Relaxed structures: GeO2

Films of GeO2 with (0001) faces were cut to different thicknesses. Each has the bulk's composition, and bare surfaces. The in-plane lattice was held at the bulk's, and all atoms relaxed.

The (0001) surface of GeO2 (P3221), 11.4 Å film, relaxed in PBEsol:
18
Lattice="4.99 0 0 -2.495 4.3215 0 0 0 23.4843" pbc="T T F"
O -0.267 3.851 7.355
O -0.171 1.049 7.491
O 2.249 2.532 7.493
Ge 0.606 2.51 8.057
Ge -1.865 3.937 8.056
O 0.629 2.582 9.822
O -1.815 3.995 9.821
Ge -0.799 2.934 10.783
O 3.329 1.444 11.138
O -0.414 3.605 12.347
Ge 2.941 0.775 12.701
O 4.368 0.425 13.664
O 1.922 1.836 13.662
Ge 4.342 0.353 15.428
Ge 1.871 1.779 15.427
O 0.994 0.377 15.994
O 1.069 3.214 15.992
O 3.468 1.694 16.129

The (0001) surface of GeO2 (P3221), 15.2 Å film, relaxed in PBEsol:
24
Lattice="4.99 0 0 -2.495 4.3215 0 0 0 27.2789" pbc="T T F"
O -0.846 2.878 7.309
O 1.658 1.565 7.426
O 4.23 0.086 7.477
Ge 0.028 1.545 8.029
Ge 2.542 2.959 7.999
O 0.079 1.647 9.796
O 2.588 2.987 9.76
Ge 3.629 1.98 10.749
O 2.923 0.428 11.164
O -1.154 2.782 12.289
Ge -0.236 4.222 12.698
O 1.155 1.096 13.353
O 0.968 3.869 13.926
Ge 1.452 2.315 14.581
O 3.158 2.39 14.989
O 0.663 2.004 16.115
Ge -1.035 2.169 16.529
O 3.524 0.755 17.483
O -1.386 3.574 17.519
Ge 3.638 0.748 19.25
Ge -1.339 3.599 19.28
O 0.306 0.701 19.802
O 0.311 3.668 19.853
O 2.921 2.172 19.97

The (0001) surface of GeO2 (P3221), 19.0 Å film, relaxed in PBEsol:
30
Lattice="4.99 0 0 -2.495 4.3215 0 0 0 31.0735" pbc="T T F"
O -0.146 2.887 7.317
O 2.355 1.575 7.431
O 4.928 0.098 7.498
Ge 0.729 1.558 8.045
Ge 3.243 2.967 8.006
O 0.789 1.672 9.812
O -1.702 2.986 9.766
Ge -0.654 1.997 10.765
O 3.687 0.421 11.19
O -0.498 2.836 12.295
Ge 0.421 4.277 12.693
O 1.852 1.243 13.224
O 1.512 3.928 14.027
Ge 2.055 2.351 14.575
O -1.269 2.576 15.072
O 1.226 1.745 16.001
Ge -0.44 1.97 16.498
O 4.007 0.393 17.046
O -0.643 3.078 17.849
Ge 2.916 0.045 18.38
O 1.997 1.485 18.779
O 1.192 3.9 19.884
Ge 1.841 2.324 20.308
O 0.793 1.335 21.308
O 3.284 2.65 21.262
Ge 3.224 2.763 23.029
Ge 0.748 1.354 23.068
O -0.14 2.746 23.643
O 2.433 4.224 23.576
O 2.349 1.434 23.756
